Monoclinic Fe6PtO8 from first principles

The starting structure is that of Cu6PbO8 (Fm-3m), with Cu replaced by Fe, and Pb replaced by Pt.

Method
VASP relaxed the atoms and the lattice in PBE+U, with PBE PAW potentials (O, Fe_pv, Pt), a 520 eV cutoff, Gaussian smearing of 0.05 eV, U = 5.3 eV on Fe d and 4×4×4 k-points along the computed cell's own vectors. r2SCAN was run once at that geometry, with no U, from the same starting spins. The spins are collinear and spin–orbit coupling is left out, so no moment has an orbital part. An atom's moment is the part within a sphere round it, so the atoms' moments needn't add up to the cell's. In a test, such moments on V to Ni lay typically 0.2 to 0.4 μB from measured ordered moments. In a test, a search of spin orders like the one below ended with antiparallel spins for three in four known antiferromagnets, and with parallel ones for seven in eight ferromagnets.

Computing times, on virtual CPUs of a shared Intel Xeon server
Method | k-points | Work | Runs | Total CPU time
PBE+U (VASP) | 4×4×4 | 1 cell of 15 atoms, relaxed | 38 | 15 h
r2SCAN (VASP) | 4×4×4 | 1 cell of 15 atoms, fixed geometry | 1 | 54 min
A total includes any relaxation, mostly from another method's geometry, and further runs for band edges, spin states, other properties or references, whose cells and meshes can differ.

The relaxed crystal lies within 0.1 Å of the higher symmetry R-3m. In a test of crystals so near a higher symmetry, about one in twenty had stopped over 1 meV per atom short of its minimum. The PBE+U formation energy is against the pure elements, each relaxed by the same method but with no U on Fe. It includes the fitted corrections of Wang et al. (2021) that the Materials Project uses: −0.687 eV for each O and −2.256 eV for each Fe. In a test on known compounds, such values lay typically 0.05 eV per atom from measured enthalpies, and over 0.18 in one case of ten. It doesn't show whether the crystal is stable against other compounds.

Results
Property | Method and value
Net spin moment of the 15-atom cell | PBE+U gives 0.00 μB, r2SCAN gives 0.00 μB
Formation energy | PBE+U gives −1.279 eV/atom
Volume | PBE+U gives 14.65 Å³ per atom

In PBE+U the state given has antiparallel spins that cancel, and a gap at the computed k-points. Its spins started with sizes of 5 μB on Fe. The crystal was first relaxed from a start with parallel spins, and two other patterns of signs were then tried at that geometry. The lower lay 30 meV per atom of Fe below the first state, so it was relaxed in its turn and was taken further. The first had antiparallel spins that don't cancel, with a net moment of 20.61 μB for this cell. An order that wasn't tried may lie lower. While the symmetry was kept, the lowest of these states had partly filled d levels and no gap. So it was relaxed again with no symmetry, which lets the d orbitals fill otherwise. That lowered it by 102 meV per atom, and gave the structure and values here. The orders weren't compared again. Any distortions of under 0.02 Å were then averaged out. The crystal started in the space group Fm-3m and ended in C2/m. That change may belong to this one state at 0 K, and need not be seen in a sample.

Structure
The crystal is monoclinic (C2/m). Its 15-atom cell in fractional coordinates:
a, b, c = 6.439, 6.436, 7.158 Å; α, β, γ = 63.39°, 63.27°, 59.99°
O 0.3794 0.8843 0.352
O 0.6145 0.6175 0.6507
O 0.3802 0.3817 0.3512
O 0.1126 0.6175 0.6507
O 0.3267 0.3296 0.012
O 0.8821 0.3817 0.3512
O 0.6679 0.6695 0.9898
O 0.6152 0.1149 0.6498
Fe 0.9973 0.4996 0.0009
Fe 0.9973 0.4996 0.5009
Fe 0.4973 0.4996 0.0009
Fe 0.4973 0.9996 0.5009
Fe 0.4973 0.9996 0.0009
Fe 0.9973 0.9996 0.5009
Pt 0.4973 0.4996 0.5009

Spin moments in μB, in the same order of atoms:
PBE+U: −0.04 0.03 0.03 0.03 −0.04 0.03 −0.04 −0.04 3.67 3.75 −3.69 3.73 −3.70 −3.74 0.00
r2SCAN: −0.05 0.07 0.07 0.05 −0.07 0.05 −0.07 −0.05 3.50 3.64 −3.54 3.62 −3.56 −3.63 −0.01